Relaxed structures: Zn5S4Te

Biaxial strain was applied to Zn5S4Te in the (001) plane. Positive strain is tensile. The atoms and the rest of the lattice relaxed, so that the only stress is the imposed one.

Zn5S4Te (I-4m2), +0.5% biaxial strain in the (001) plane, relaxed in PBEsol (VASP):
{"group": "I-4m2", "cell": {"a": 3.924, "c": 27.151}, "sites": [["S", "4f", 0, 0.5, 0.1416], ["S", "4f", 0, 0.5, 0.5471], ["Te", "2d", 0, 0.5, 0.75], ["Zn", "2a", 0, 0, 0], ["Zn", "4e", 0, 0, 0.189], ["Zn", "4e", 0, 0, 0.4058]]}

Zn5S4Te (I-4m2), +1% biaxial strain in the (001) plane, relaxed in PBEsol (VASP):
{"group": "I-4m2", "cell": {"a": 3.943, "c": 26.98}, "sites": [["S", "4f", 0, 0.5, 0.1414], ["S", "4f", 0, 0.5, 0.5471], ["Te", "2d", 0, 0.5, 0.75], ["Zn", "2a", 0, 0, 0], ["Zn", "4e", 0, 0, 0.1889], ["Zn", "4e", 0, 0, 0.4058]]}

Zn5S4Te (I-4m2), +1.5% biaxial strain in the (001) plane, relaxed in PBEsol (VASP):
{"group": "I-4m2", "cell": {"a": 3.963, "c": 26.808}, "sites": [["S", "4f", 0, 0.5, 0.1413], ["S", "4f", 0, 0.5, 0.5471], ["Te", "2d", 0, 0.5, 0.75], ["Zn", "2a", 0, 0, 0], ["Zn", "4e", 0, 0, 0.1888], ["Zn", "4e", 0, 0, 0.4059]]}

Zn5S4Te (I-4m2), +1.5% biaxial strain in the (001) plane, other dimensions held, relaxed in PBEsol (VASP):
{"group": "I-4m2", "cell": {"a": 3.963, "c": 27.314}, "sites": [["S", "4f", 0, 0.5, 0.1416], ["S", "4f", 0, 0.5, 0.5472], ["Te", "2d", 0, 0.5, 0.75], ["Zn", "2a", 0, 0, 0], ["Zn", "4e", 0, 0, 0.1891], ["Zn", "4e", 0, 0, 0.4057]]}
